Relaxed structures: SrPt2

In SrPt2, every Pt atom was replaced by Cu or Au. Each began in the structure of SrPt2, and the atoms and the lattice relaxed within its symmetry.

SrPt2 (Fd-3m), relaxed in r2SCAN (VASP):
{"group": "Fd-3m", "origin": 2, "cell": {"a": 7.827}, "sites": [["Pt", "16d", 0, 0, 0.5], ["Sr", "8a", 0.125, 0.125, 0.125]]}

SrPt2 (Fd-3m), relaxed in optPBE-vdW (VASP):
{"group": "Fd-3m", "origin": 2, "cell": {"a": 7.911}, "sites": [["Pt", "16d", 0, 0, 0.5], ["Sr", "8a", 0.125, 0.125, 0.125]]}

SrCu2 (Fd-3m), unstable to distortion according to a learned potential, relaxed in PBEsol (VASP):
{"group": "Fd-3m", "origin": 2, "cell": {"a": 7.648}, "sites": [["Cu", "16d", 0, 0, 0.5], ["Sr", "8a", 0.125, 0.125, 0.125]]}

SrCu2 (Fd-3m), unstable to distortion according to a learned potential, relaxed in optPBE-vdW (VASP):
{"group": "Fd-3m", "origin": 2, "cell": {"a": 7.862}, "sites": [["Cu", "16d", 0, 0, 0.5], ["Sr", "8a", 0.125, 0.125, 0.125]]}

SrAu2 (Fd-3m), unstable to distortion according to a learned potential, relaxed in PBEsol (VASP):
{"group": "Fd-3m", "origin": 2, "cell": {"a": 8.1}, "sites": [["Au", "16d", 0, 0, 0.5], ["Sr", "8a", 0.125, 0.125, 0.125]]}

SrAu2 (Fd-3m), unstable to distortion according to a learned potential, relaxed in optPBE-vdW (VASP):
{"group": "Fd-3m", "origin": 2, "cell": {"a": 8.312}, "sites": [["Au", "16d", 0, 0, 0.5], ["Sr", "8a", 0.125, 0.125, 0.125]]}

SrCu2 (Fd-3m), held on the lattice of SrPt2, relaxed in r2SCAN (VASP):
{"group": "Fd-3m", "origin": 2, "cell": {"a": 7.828}, "sites": [["Cu", "16d", 0, 0, 0.5], ["Sr", "8a", 0.125, 0.125, 0.125]]}

SrCu2 (Fd-3m), held on the lattice of SrPt2, relaxed in PBEsol (VASP):
{"group": "Fd-3m", "origin": 2, "cell": {"a": 7.757}, "sites": [["Cu", "16d", 0, 0, 0.5], ["Sr", "8a", 0.125, 0.125, 0.125]]}

SrCu2 (Fd-3m), held on the lattice of SrPt2, relaxed in optPBE-vdW (VASP):
{"group": "Fd-3m", "origin": 2, "cell": {"a": 7.911}, "sites": [["Cu", "16d", 0, 0, 0.5], ["Sr", "8a", 0.125, 0.125, 0.125]]}
